Crystal record: Ba2Ga2SnGeSb6 (Pm)

Ba2Ga2SnGeSb6 was modelled from BaGaSnSb3 (P21/m) by replacing 50% of the Sn by Ge in an ordered pattern.

How was it computed?
We optimised the atoms and lattice with plane-wave r2SCAN in VASP, keeping the symmetry. We then ran optB86b-vdW (VASP) on the result. For comparison we relaxed it with PBEsol (GPAW) and the machine-learned potential PET-OMat-S.

Computing times, on virtual CPUs of a shared AMD EPYC server
Method | k-points | One run
r2SCAN (VASP) | 4×8×4 | not given
r2SCAN (GPAW) | 4×8×4 | 18 min on 8 CPUs
PBEsol (GPAW) | 4×8×4 | 5 min on 8 CPUs
optB86b-vdW (VASP) | 4×8×4 | not given
MS2 (VASP) | 4×8×4 | not given
PET-OMat-S | n/a | under 1 s on 1 CPU
One run is the wall time to compute the 12-atom cell from scratch, at fixed geometry with those k-points, plus any analysis of its bands, orbitals and charges, which differs between methods.

The density of states is a broadened average over interpolated bands, and can be 20% or more from the value at the Fermi level itself.

Where are the atoms?
The crystal is monoclinic (Pm). Its primitive cell in extended XYZ format, in Å:
12
Lattice="9.2803 0 -0.1102 0 4.4522 0 -1.0602 0 9.5734" pbc="T T T"
Ga 7.441 3.339 4.403
Ga 0.899 1.113 5.122
Ge 2.508 3.339 8.305
Sn 5.481 1.113 1.253
Sb 0.265 3.339 6.539
Sb 8.143 1.113 3.001
Sb 4.719 3.339 3.937
Sb 3.613 1.113 5.509
Sb 5.167 3.339 9.086
Sb 2.701 1.113 0.129
Ba 1.528 3.339 2.529
Ba 6.855 1.113 6.967

What does the calculation predict?
Property | r2SCAN | PBEsol | PET-OMat-S | optB86b-vdW
Formation energy (eV/atom) | −0.374 | −0.312 | −0.294 | n/a
Volume per atom (Å³) | 32.92 | 30.63 | 32.92 | n/a
Bulk modulus (GPa) | n/a | n/a | 28 | n/a
Density of states within 0.4 eV of E_F (states/eV per atom) | 0.18 | 0.26 | n/a | 0.23

It has no band gap in r2SCAN. GAM in the program VASP disagrees on the volume per atom, giving 37.19 Å³.

What is known of its stability?
At 0 K, PET-OMat-S finds no imaginary vibration in a supercell of 48 atoms.